Trigonal RbIrTe2 from first principles

RbIrTe2 was derived from NaIrTe2 (P-3m1) by replacing Na by Rb.

How was it computed?
Structure relaxed by r2SCAN in the program VASP. Relaxed separately: the hybrid HSE06 (VASP) and PBEsol (VASP).

Computing times, on virtual CPUs of a shared AMD EPYC server
Method | k-points | One run
r2SCAN (VASP) | 8×8×4 | not given
PBEsol (VASP) | 8×8×4 | not given
MS2 (GPAW) | 8×8×4 | 3.4 min on 2 CPUs
HLE17 (VASP) | 8×8×4 | not given
r2SCANh (VASP) | 5×5×3 | not given
HSE06 (VASP) | 5×5×3 | not given
One run is the wall time to compute the 4-atom cell from scratch, at fixed geometry with those k-points, plus any analysis of its bands, orbitals and charges, which differs between methods. Semilocal runs correct the energies, forces and stresses of r2SCANh (VASP) and HSE06 (VASP) for a coarse k-mesh, and a single run's time leaves them out.

Spin-orbit coupling is left out of the properties listed below, though the crystal holds Ir and Te. For the thermal conductivity, force constants were fitted to randomly displaced supercells, with k-meshes of their own, for the phonons' Boltzmann equation with three-phonon, four-phonon and isotope scattering. The crystal is perfect, ordered and at its 0 K volume, and conduction and scattering by electrons are left out. With r2SCAN or PBEsol, half of about 90 measured crystals came within a fifth and nine in ten within a factor of 2, not counting the softest and most anharmonic, for which no value is given. Where no program gave Born charges under r2SCAN, PBEsol's were used, which in eleven tests changed a value by up to 4%. A learned potential lacks long-range dipole forces, and is typically 10 to 25% from DFT. The HSE06 k-mesh is coarse, which can put its gap about 0.05 eV off.

Where are the atoms?
The crystal is trigonal (P-3m1). Its primitive cell in fractional coordinates:
a, b, c = 4.125, 4.125, 8.055 Å; α, β, γ = 90°, 90°, 120°
Rb 0 0 0
Te 0.3333 0.6667 0.3408
Te 0.6667 0.3333 0.6592
Ir 0 0 0.5

What does the calculation predict?
Band gap (eV): r2SCAN gives 1.11, HSE06 gives 1.56, PBEsol gives 0.79
Formation energy (eV/atom): r2SCAN gives −0.647, HSE06 gives −0.704, PBEsol gives −0.513
Volume per atom (Å³): r2SCAN gives 29.67, HSE06 gives 29.41, PBEsol gives 28.93
Mean lattice thermal conductivity at 300 K (W/(m K)): r2SCAN gives 5.67

In r2SCAN the gap is indirect; the valence edge is mainly Ir d and Te p; the conduction edge is mainly Ir d.

What is known of its stability?
At 0 K, r2SCAN finds no imaginary vibration at the zone centre.